Crystal record: SrAg2SnSi (I4mm)

This crystal was modelled from SrMg2SnSi (I4mm) by replacing Mg by Ag.

How was it computed?
Structure relaxed by PBEsol in our DFT code. Relaxed separately: the hybrid HSE06 (our DFT code).

Computing times, on virtual CPUs of a shared AMD EPYC server
Method | k-points | One run
PBEsol (our DFT code) | 8×8×8 | 42 s on 1 CPU
r2SCAN (our DFT code) | 8×8×8 | 32 s on 1 CPU
SCAN+rVV10 (VASP) | 8×8×8 | not given
HSE06 (our DFT code) | 7×7×7 | 63 s on 4 CPUs
One run is the wall time to compute the 5-atom cell from scratch, at fixed geometry with those k-points, plus any analysis of its bands, orbitals and charges, which differs between methods.

The plasma energy is the unscreened one, from the bands' slopes on the Fermi surface, which was sampled on a fine grid of its own, and not on the k-mesh. It is not the plasmon's energy, which is shifted by transitions between bands. Among metals that have been measured, Drude fits to optical data mostly come within 10% of such values for simple and noble metals. They are up to about 40% lower for transition metals and their compounds, and lower still for strongly correlated ones. The mean over directions is a root mean square. The resistivity is only the part that phonons cause in a perfect, ordered crystal, by the Boltzmann equation with harmonic phonons and no thermal expansion. In tests, half of 74 compounds measured 1.1 to 2 times r2SCAN's value, or 1.2 to 2.1 times PBEsol's, in part from their defects. A quarter measured more, carbides often several times as much, and a few about a third less than was computed. The mean over directions is the inverse of the mean conductivity, and is near a polycrystal's value. HSE06 tends to make a metal's bands too wide and its moments too large, so a GGA is often nearer to measurement.

Where are the atoms?
data_SrAg2SnSi
_symmetry_space_group_name_H-M 'I4mm'
_symmetry_Int_Tables_number 107
_cell_length_a 4.493
_cell_length_b 4.493
_cell_length_c 10.929
_cell_angle_alpha 90
_cell_angle_beta 90
_cell_angle_gamma 90
loop_
_atom_site_label
_atom_site_fract_x
_atom_site_fract_y
_atom_site_fract_z
Ag1 0 0.5 0.2642
Si1 0 0 0.3768
Sr1 0 0 0.9974
Sn1 0 0 0.6146

What does the calculation predict?
Property | PBEsol | HSE06
Formation energy (eV/atom) | −0.359 | −0.298
Volume per atom (Å³) | 22.06 | 22.96
Resistivity from phonons at 300 K (mean over directions), in μΩ cm | 12.2 | n/a
Drude plasma energy (mean over directions), in eV | 5.37 | n/a

It has no band gap in PBEsol. It has none in HSE06 either. BLYP in the program VASP disagrees on the volume per atom, giving 25.04 Å³.

What is known of its stability?
At 0 K, PBEsol finds no imaginary vibration in a supercell of 135 atoms.